Relaxed structures: AcN

The amount of Si in AcN was varied, by putting it in place of one N atom in cells of 36, 24 and 12 atoms. In each cell the atoms and the lattice relaxed.

AcN (P63mc), relaxed in r2SCAN:
{"group": "P6_3mc", "cell": {"a": 4.287, "c": 6.27}, "sites": [["Ac", "2b", "1/3", "2/3", 0.984], ["N", "2b", "1/3", "2/3", 0.391]]}

AcN (P63mc), relaxed in PBEsol:
{"group": "P6_3mc", "cell": {"a": 4.242, "c": 6.222}, "sites": [["Ac", "2b", "1/3", "2/3", 0.9842], ["N", "2b", "1/3", "2/3", 0.3908]]}

Si substituting for N in AcN (P63mc), 5.56% Si, relaxed in r2SCAN:
{"group": "R3m", "cell": {"a": 12.937, "c": 19.059}, "sites": [["Ac", "3a", 0, 0, 0.0584], ["Ac", "3a", 0, 0, 0.3987], ["Ac", "3a", 0, 0, 0.7445], ["Ac", "9b", 0.2061, 0.4122, 0.2195], ["Ac", "9b", 0.2197, 0.1098, 0.2278], ["Ac", "9b", 0.2198, 0.4397, 0.5648], ["Ac", "18c", 0.0005, 0.3302, 0.7259], ["N", "3a", 0, 0, 0.2622], ["N", "3a", 0, 0, 0.9223], ["N", "9b", 0.2183, 0.4366, 0.0866], ["N", "9b", 0.2214, 0.4427, 0.4339], ["N", "9b", 0.2218, 0.1109, 0.0896], ["N", "18c", 0.0078, 0.3363, 0.9263], ["Si", "3a", 0, 0, 0.585]]}

Si substituting for N in AcN (P63mc), 5.56% Si, relaxed in PBEsol:
{"group": "R3m", "cell": {"a": 12.808, "c": 18.849}, "sites": [["Ac", "3a", 0, 0, 0.0589], ["Ac", "3a", 0, 0, 0.3989], ["Ac", "3a", 0, 0, 0.7431], ["Ac", "9b", 0.2055, 0.411, 0.2196], ["Ac", "9b", 0.2194, 0.1097, 0.2279], ["Ac", "9b", 0.2201, 0.4403, 0.5649], ["Ac", "18c", 0.0006, 0.3301, 0.7261], ["N", "3a", 0, 0, 0.2621], ["N", "3a", 0, 0, 0.9227], ["N", "9b", 0.2186, 0.4372, 0.0865], ["N", "9b", 0.2217, 0.4433, 0.4333], ["N", "9b", 0.2219, 0.1109, 0.0898], ["N", "18c", 0.0077, 0.3355, 0.9264], ["Si", "3a", 0, 0, 0.5831]]}

Si substituting for N in AcN (P63mc), 8.33% Si, relaxed in r2SCAN:
{"group": "P31m", "cell": {"a": 7.494, "c": 12.79}, "sites": [["Ac", "1a", 0, 0, 0.268], ["Ac", "1a", 0, 0, 0.7703], ["Ac", "2b", "1/3", "2/3", 0.2467], ["Ac", "2b", "1/3", "2/3", 0.7652], ["Ac", "3c", 0, 0.6042, 0.4976], ["Ac", "3c", 0, 0.6696, 0.0118], ["N", "1a", 0, 0, 0.0611], ["N", "2b", "1/3", "2/3", 0.0504], ["N", "2b", "1/3", "2/3", 0.5669], ["N", "3c", 0, 0.6548, 0.2967], ["N", "3c", 0, 0.6681, 0.8146], ["Si", "1a", 0, 0, 0.5303]]}

Si substituting for N in AcN (P63mc), 8.33% Si, relaxed in PBEsol:
{"group": "P31m", "cell": {"a": 7.406, "c": 12.678}, "sites": [["Ac", "1a", 0, 0, 0.2681], ["Ac", "1a", 0, 0, 0.7688], ["Ac", "2b", "1/3", "2/3", 0.247], ["Ac", "2b", "1/3", "2/3", 0.7656], ["Ac", "3c", 0, 0.6023, 0.497], ["Ac", "3c", 0, 0.6704, 0.0119], ["N", "1a", 0, 0, 0.0619], ["N", "2b", "1/3", "2/3", 0.0505], ["N", "2b", "1/3", "2/3", 0.5684], ["N", "3c", 0, 0.6558, 0.2965], ["N", "3c", 0, 0.6688, 0.8145], ["Si", "1a", 0, 0, 0.5284]]}

Si substituting for N in AcN (P63mc), 16.7% Si, relaxed in r2SCAN:
12
Lattice="6.5532 3.7835 0 6.5532 -3.7835 0 2.1844 3.7835 -6.5348" pbc="T T T"
N 13.125 2.406 -4.025
N 4.259 2.565 -4.025
N 8.829 2.597 -4.025
Ac 6.553 1.261 -3.573
Ac 10.922 1.261 -3.419
Ac 2.184 1.261 -3.267
N 6.553 1.261 -0.978
N 2.184 1.261 -0.741
Si 10.922 1.261 -0.375
Ac 6.929 -1.002 -0.026
Ac 4.406 2.067 -0.026
Ac 8.325 2.718 -0.026

Si substituting for N in AcN (P63mc), 16.7% Si, relaxed in PBEsol:
12
Lattice="6.4759 3.7389 0 6.4759 -3.7389 0 2.1586 3.7389 -6.4667" pbc="T T T"
N 12.96 2.389 -3.978
N 4.224 2.537 -3.978
N 8.72 2.551 -3.978
Ac 6.476 1.246 -3.533
Ac 10.793 1.246 -3.367
Ac 8.635 4.985 -3.255
N 6.476 1.246 -0.971
N 2.159 1.246 -0.771
Si 10.793 1.246 -0.347
Ac 6.857 -0.988 -0.024
Ac 4.35 2.034 -0.024
Ac 8.221 2.694 -0.024
